Relaxed structures: In5Bi2Te

One point defect at a time was put into In5Bi2Te: Te vacancy; Bi-on-Te antisite. The perfect cell has 32 atoms. Its lattice was held, and the atoms relaxed.

In5Bi2Te (Fmm2), relaxed in r2SCAN+D3(BJ):
{"group": "Fmm2", "cell": {"a": 11.368, "b": 12.178, "c": 6.689}, "sites": [["Bi", "8b", 0.25, 0.25, 0.1143], ["In", "4a", 0, 0, 0.4082], ["In", "8c", 0, 0.2461, 0.3634], ["In", "8d", 0.2417, 0, 0.2012], ["Te", "4a", 0, 0, 0.8648]]}

A neutral Te vacancy in In5Bi2Te (Fmm2), 32-atom cell, relaxed in r2SCAN:
{"group": "Imm2", "cell": {"a": 11.454, "b": 12.278, "c": 13.507}, "sites": [["Bi", "8e", 0.2446, 0.2528, 0.4191], ["Bi", "8e", 0.2497, 0.2466, 0.6722], ["In", "2a", 0, 0, 0.3197], ["In", "2a", 0, 0, 0.8803], ["In", "2b", 0, 0.5, 0.0658], ["In", "2b", 0, 0.5, 0.5506], ["In", "4c", 0.2277, 0, 0.7308], ["In", "4c", 0.2294, 0, 0.9907], ["In", "4c", 0.2375, 0.5, 0.9632], ["In", "4c", 0.2404, 0, 0.2182], ["In", "4d", 0, 0.2413, 0.7866], ["In", "4d", 0, 0.2478, 0.2851], ["In", "4d", 0, 0.2513, 0.0322], ["In", "4d", 0, 0.2525, 0.5391], ["Te", "2a", 0, 0, 0.5425], ["Te", "2b", 0, 0.5, 0.2867], ["Te", "2b", 0, 0.5, 0.7829]]}

A neutral Te vacancy in In5Bi2Te (Fmm2), 32-atom cell, relaxed in PBEsol:
{"group": "Imm2", "cell": {"a": 11.358, "b": 12.01, "c": 13.321}, "sites": [["Bi", "8e", 0.246, 0.2495, 0.052], ["Bi", "8e", 0.247, 0.2518, 0.301], ["In", "2a", 0, 0, 0.1293], ["In", "2a", 0, 0, 0.5654], ["In", "2b", 0, 0.5, 0.3818], ["In", "2b", 0, 0.5, 0.892], ["In", "4c", 0.2254, 0, 0.7215], ["In", "4c", 0.2389, 0.5, 0.4821], ["In", "4c", 0.2415, 0, 0.4682], ["In", "4c", 0.2418, 0, 0.2318], ["In", "4d", 0, 0.2355, 0.6844], ["In", "4d", 0, 0.2428, 0.4371], ["In", "4d", 0, 0.247, 0.1848], ["In", "4d", 0, 0.2542, 0.9324], ["Te", "2a", 0, 0, 0.9036], ["Te", "2b", 0, 0.5, 0.1587], ["Te", "2b", 0, 0.5, 0.6635]]}

A neutral Te vacancy in In5Bi2Te (Fmm2), 32-atom cell, relaxed in r2SCAN+D3(BJ):
{"group": "Imm2", "cell": {"a": 11.368, "b": 12.178, "c": 13.378}, "sites": [["Bi", "8e", 0.2432, 0.252, 0.0423], ["Bi", "8e", 0.2489, 0.2459, 0.7899], ["In", "2a", 0, 0, 0.1412], ["In", "2a", 0, 0, 0.5775], ["In", "2b", 0, 0.5, 0.3952], ["In", "2b", 0, 0.5, 0.9098], ["In", "4c", 0.2261, 0, 0.7287], ["In", "4c", 0.2307, 0, 0.4701], ["In", "4c", 0.2371, 0.5, 0.4966], ["In", "4c", 0.2401, 0, 0.2423], ["In", "4d", 0, 0.2399, 0.6732], ["In", "4d", 0, 0.2466, 0.4281], ["In", "4d", 0, 0.2469, 0.1769], ["In", "4d", 0, 0.2536, 0.9212], ["Te", "2a", 0, 0, 0.9165], ["Te", "2b", 0, 0.5, 0.1724], ["Te", "2b", 0, 0.5, 0.6757]]}

A neutral Bi-on-Te antisite in In5Bi2Te (Fmm2), 32-atom cell, relaxed in r2SCAN:
32
Lattice="-6.774 -6.139 -5.7025 6.7324 6.139 -5.7516 6.7324 -6.139 -5.7516" pbc="T T T"
In 5.505 -6.139 -14.564
Bi 0.747 -9.191 -11.696
Bi 0.747 -3.087 -11.696
Bi 4.13 -3.07 -11.708
Bi 7.501 -3.052 -11.694
In 3.54 -6.139 -11.623
In 9.195 -3.106 -8.85
Te 9.204 0 -8.85
In -0.939 -9.242 -8.813
In 2.437 -9.165 -8.826
Te -0.852 -6.139 -8.814
In 2.192 -6.139 -8.825
Te 5.9 -6.139 -8.838
In 2.437 -3.113 -8.826
In -0.939 -3.036 -8.813
In 5.827 -3.025 -8.838
Bi 2.293 0 -8.825
In 5.361 0 -8.836
In 0.2 0 -6.052
In 6.879 0 -6.112
In -3.234 -6.139 -5.964
In 3.56 -6.139 -6.036
Bi -2.602 -3.069 -5.957
Bi 4.151 -3.07 -5.955
Bi 4.151 3.07 -5.955
Bi 0.768 -3.087 -5.943
In 3.519 0 -5.943
In -6.553 -6.139 -5.831
In 0.127 -6.139 -5.82
In -0.906 -3.114 -3.086
In 2.463 -3.033 -3.099
In 2.264 0 -3.098

A neutral Bi-on-Te antisite in In5Bi2Te (Fmm2), 32-atom cell, relaxed in PBEsol:
32
Lattice="-6.6812 -6.0051 -5.6548 6.64 6.0051 -5.7032 6.64 -6.0051 -5.7032" pbc="T T T"
In 5.221 -6.005 -14.441
Bi 0.838 -8.995 -11.582
Bi 0.838 -3.016 -11.582
Bi 4.17 -3.011 -11.622
Bi 7.499 -2.989 -11.613
In 3.337 -6.005 -11.515
In 2.646 -8.965 -8.752
In 2.008 -6.005 -8.75
Te 5.648 -6.005 -8.763
In 2.646 -3.046 -8.752
In 9.271 -3.048 -8.776
In 5.96 -2.932 -8.764
Bi 2.068 0 -8.75
In 5.123 0 -8.761
Te 8.872 0 -8.775
In -0.706 -9.064 -8.74
Te -1.001 -6.005 -8.739
In -0.706 -2.946 -8.74
In 6.659 0 -6.07
In 3.357 -6.005 -5.995
In 0.038 0 -5.996
In -3.313 -6.005 -5.934
Bi -2.47 -2.994 -5.919
Bi 0.859 -3.016 -5.91
Bi 4.191 -3.011 -5.894
In 3.348 0 -5.873
Bi 4.191 3.011 -5.894
In -0.001 -6.005 -5.76
In -0.68 -3.073 -3.061
In 2.631 -2.957 -3.073
In 2.062 0 -3.071
In 0.059 0 -0.131

A neutral Bi-on-Te antisite in In5Bi2Te (Fmm2), 32-atom cell, relaxed in r2SCAN+D3(BJ):
32
Lattice="-6.7096 -6.0889 -5.6594 6.6683 6.0889 -5.708 6.6683 -6.0889 -5.708" pbc="T T T"
In 5.457 -6.089 -14.454
Bi 0.751 -9.119 -11.605
Bi 0.751 -3.059 -11.605
Bi 4.102 -3.046 -11.619
Bi 7.44 -3.03 -11.609
In 3.511 -6.089 -11.532
In 2.4 -9.084 -8.759
In 2.177 -6.089 -8.758
Te 5.822 -6.089 -8.771
In 2.4 -3.094 -8.759
In 9.09 -3.085 -8.783
In 5.755 -2.994 -8.771
Bi 2.263 0 -8.758
In 5.326 0 -8.769
Te 9.095 0 -8.783
In -0.947 -9.173 -8.747
Te -0.864 -6.089 -8.747
In -0.947 -3.005 -8.747
In 6.828 0 -6.067
In 3.531 -6.089 -5.994
In 0.203 0 -6.005
In -3.189 -6.089 -5.922
Bi 0.772 -3.059 -5.901
Bi -2.567 -3.043 -5.911
Bi 4.122 -3.046 -5.911
In 3.501 0 -5.895
Bi 4.122 3.046 -5.911
In -6.485 -6.089 -5.789
In 0.14 -6.089 -5.775
In -0.914 -3.095 -3.063
In 2.422 -3.004 -3.075
In 2.252 0 -3.074
